Crystal record: BiLuO3 (P3m1)

This crystal was modelled from LaScO3 (P3m1; itself made from La2O3 by substitution) by replacing Sc by Lu, then replacing La by Bi.

Method
PBE: plane-wave DFT (VASP), gave the structure
HSE06: hybrid DFT (VASP), at the PBE geometry
MACE-MPA-0: machine-learned potential, relaxed for itself
r2SCAN: meta-GGA DFT (VASP), at the PBE geometry

Computing times, on virtual CPUs of a shared server
Method | k-points | One run
PBE (VASP) | 8×8×4 | not given
r2SCAN (VASP) | 8×8×4 | not given
HSE06 (VASP) | 4×4×2 | not given
G0W0@PBE (ABINIT) | 4×4×2 | 19 min on 8 CPUs
MACE-MPA-0 | n/a | under 1 s on 1 CPU
One run is the wall time to compute the 5-atom cell from scratch, at fixed geometry with those k-points, plus any analysis of its bands, orbitals and charges, which differs between methods.

A machine-learned potential finds that this structure, once disturbed, distorts and gains at least 21 meV per atom. Spin-orbit coupling is left out of the properties listed below, though the crystal holds Bi. PBE (VASP): With the Lu_3 pseudopotential, Lu's bonds to O and F come out up to about 1% shorter than in all-electron runs with the same functional, and volumes up to 4% smaller.

Properties
Property | Method and value
Band gap (eV) | PBE gives 1.98, HSE06 gives 3.00, r2SCAN gives 2.35
Formation energy (eV/atom) | PBE gives −2.342, MACE-MPA-0 gives −2.513
Volume per atom (Å³) | PBE gives 14.27, MACE-MPA-0 gives 14.14
Mean static permittivity | PBE gives 49.9
Bulk modulus (GPa) | PBE gives 133, MACE-MPA-0 gives 144
Harmonic-mean electron mass (m_e) | PBE gives 0.391, r2SCAN gives 0.413
Harmonic-mean hole mass (m_e) | PBE gives 0.53, r2SCAN gives 0.55

In PBE the gap is direct; the valence edge is mainly O p.

Stability
At 0 K, PBE finds no imaginary vibration at the zone centre.

Structure
Trigonal, P3m1 (No. 156), with a = 3.703 Å, c = 6.011 Å
O 1b (1/3, 2/3, 0.352), 1a (0, 0, 0.621), 1c (2/3, 1/3, 0.030)
Lu 1a (0, 0, 0.248)
Bi 1b (1/3, 2/3, 0.749)

Lu has 7 O at 2.23 to 2.51 Å; Bi has 7 O at 2.27 to 2.72 Å.